Relaxed structures: Mo3Ge

In Mo3Ge, one Mo atom in 24 was replaced by Al, Ga or As. All runs used one cell of 32 atoms, in which the atoms and the lattice relaxed.

Mo3Ge (Pm-3n), relaxed in GAM (VASP):
{"group": "Pm-3n", "cell": {"a": 4.935}, "sites": [["Ge", "2a", 0, 0, 0], ["Mo", "6d", 0, 0.25, 0.5]]}

Al substituting for Mo in Mo3Ge (Pm-3n), 1 in 24, relaxed in PBEsol (Quantum ESPRESSO):
{"group": "I-4m2", "cell": {"a": 9.818, "c": 9.791}, "sites": [["Al", "2d", 0, 0.5, 0.75], ["Ge", "8i", 0, 0.2511, 0.375], ["Ge", "8i", 0, 0.2518, 0.8749], ["Mo", "2a", 0, 0, 0], ["Mo", "2b", 0, 0, 0.5], ["Mo", "2c", 0, 0.5, 0.25], ["Mo", "4e", 0, 0, 0.2506], ["Mo", "4f", 0, 0.5, 0.5004], ["Mo", "16j", 0.125, 0.2501, 0.1249], ["Mo", "16j", 0.1254, 0.2501, 0.6248]]}

Al substituting for Mo in Mo3Ge (Pm-3n), 1 in 24, relaxed in GAM (VASP):
{"group": "I-4m2", "cell": {"a": 9.876, "c": 9.85}, "sites": [["Al", "2d", 0, 0.5, 0.75], ["Ge", "8i", 0, 0.251, 0.375], ["Ge", "8i", 0, 0.2515, 0.8748], ["Mo", "2a", 0, 0, 0], ["Mo", "2b", 0, 0, 0.5], ["Mo", "2c", 0, 0.5, 0.25], ["Mo", "4e", 0, 0, 0.2505], ["Mo", "4f", 0, 0.5, 0.5008], ["Mo", "16j", 0.1249, 0.2501, 0.1248], ["Mo", "16j", 0.1254, 0.2503, 0.6249]]}

Ga substituting for Mo in Mo3Ge (Pm-3n), 1 in 24, relaxed in PBEsol (Quantum ESPRESSO):
{"group": "I-4m2", "cell": {"a": 9.828, "c": 9.791}, "sites": [["Ga", "2d", 0, 0.5, 0.75], ["Ge", "8i", 0, 0.2503, 0.8756], ["Ge", "8i", 0, 0.2515, 0.3751], ["Mo", "2a", 0, 0, 0], ["Mo", "2b", 0, 0, 0.5], ["Mo", "2c", 0, 0.5, 0.25], ["Mo", "4e", 0, 0, 0.2509], ["Mo", "4f", 0, 0.5, 0.5008], ["Mo", "16j", 0.125, 0.2501, 0.1249], ["Mo", "16j", 0.1256, 0.2489, 0.6246]]}

Ga substituting for Mo in Mo3Ge (Pm-3n), 1 in 24, relaxed in GAM (VASP):
{"group": "I-4m2", "cell": {"a": 9.884, "c": 9.859}, "sites": [["Ga", "2d", 0, 0.5, 0.75], ["Ge", "8i", 0, 0.2503, 0.8755], ["Ge", "8i", 0, 0.2511, 0.375], ["Mo", "2a", 0, 0, 0], ["Mo", "2b", 0, 0, 0.5], ["Mo", "2c", 0, 0.5, 0.25], ["Mo", "4e", 0, 0, 0.2506], ["Mo", "4f", 0, 0.5, 0.5001], ["Mo", "16j", 0.125, 0.2502, 0.1249], ["Mo", "16j", 0.1255, 0.2497, 0.6247]]}

As substituting for Mo in Mo3Ge (Pm-3n), 1 in 24, relaxed in PBEsol (Quantum ESPRESSO):
{"group": "I-4m2", "cell": {"a": 9.854, "c": 9.77}, "sites": [["As", "2d", 0, 0.5, 0.75], ["Ge", "8i", 0, 0.2465, 0.8768], ["Ge", "8i", 0, 0.2527, 0.3759], ["Mo", "2a", 0, 0, 0], ["Mo", "2b", 0, 0, 0.5], ["Mo", "2c", 0, 0.5, 0.25], ["Mo", "4e", 0, 0, 0.2515], ["Mo", "4f", 0, 0.5, 0.5049], ["Mo", "16j", 0.1249, 0.2502, 0.1255], ["Mo", "16j", 0.1255, 0.2471, 0.6243]]}

As substituting for Mo in Mo3Ge (Pm-3n), 1 in 24, relaxed in GAM (VASP):
{"group": "I-4m2", "cell": {"a": 9.909, "c": 9.818}, "sites": [["As", "2d", 0, 0.5, 0.75], ["Ge", "8i", 0, 0.2477, 0.8759], ["Ge", "8i", 0, 0.2524, 0.3759], ["Mo", "2a", 0, 0, 0], ["Mo", "2b", 0, 0, 0.5], ["Mo", "2c", 0, 0.5, 0.25], ["Mo", "4e", 0, 0, 0.2511], ["Mo", "4f", 0, 0.5, 0.5066], ["Mo", "16j", 0.1248, 0.2502, 0.1252], ["Mo", "16j", 0.1254, 0.2479, 0.6247]]}

As substituting for Mo in Mo3Ge (Pm-3n), 1 in 24, relaxed in r2SCAN (GPAW):
{"group": "I-4m2", "cell": {"a": 9.922, "c": 9.82}, "sites": [["As", "2d", 0, 0.5, 0.75], ["Ge", "8i", 0, 0.2462, 0.8769], ["Ge", "8i", 0, 0.2531, 0.3759], ["Mo", "2a", 0, 0, 0], ["Mo", "2b", 0, 0, 0.5], ["Mo", "2c", 0, 0.5, 0.25], ["Mo", "4e", 0, 0, 0.2516], ["Mo", "4f", 0, 0.5, 0.5059], ["Mo", "16j", 0.1251, 0.2501, 0.1255], ["Mo", "16j", 0.1256, 0.2468, 0.6245]]}
